ZrMoTe4 (P2/m)

This crystal was built from ZrPtTe4 (P2/m; itself made from PtSe2 by substitution) by replacing Pt by Mo.

How was it computed?
VASP relaxed the cell in PBEsol, with PBE PAW potentials (Zr_sv, Mo_sv, Te), a 450 eV cutoff, Gaussian smearing of 0.1 eV.

Computing times, on virtual CPUs of a shared server
Method | k-points | One run
PBEsol (VASP) | 6×9×6 | 3.2 min on 1 CPU
revTPSS (VASP) | 6×9×6 | 4.6 min on 2 CPUs
One run is the wall time to compute the 6-atom cell from scratch, at fixed geometry with those k-points, plus any analysis of its bands, orbitals and charges, which differs between methods.

A machine-learned potential finds that this structure, once disturbed, distorts and gains at least 32 meV per atom. The density of states is a broadened average over interpolated bands, and can be 20% or more from the value at the Fermi level itself.

Where are the atoms?
The crystal is monoclinic (P2/m). Its primitive cell in POSCAR format:
ZrMoTe4
1.0
6.5747 0 0.0011
0 3.6719 0
0.0491 0 6.3621
Zr Te Mo
1 4 1
Direct
0 0.5 0.5
0.2716 0.5 0.843
0.716 0 0.6782
0.284 0 0.3218
0.7284 0.5 0.157
0 0 0

What does the calculation predict?
Method | Formation energy (eV/atom) | Volume per atom (Å³) | Density of states at E_F (states/eV per atom)
PBEsol | −0.462 | 25.60 | 0.67

It has no band gap in PBEsol, and the states at the Fermi level are mainly Mo d and Te p. Local-orbital PBE in the program CP2K disagrees on the volume per atom, giving 30.10 Å³. The machine-learned potential PET-OMat-S has no result, as it relaxes the crystal to another structure.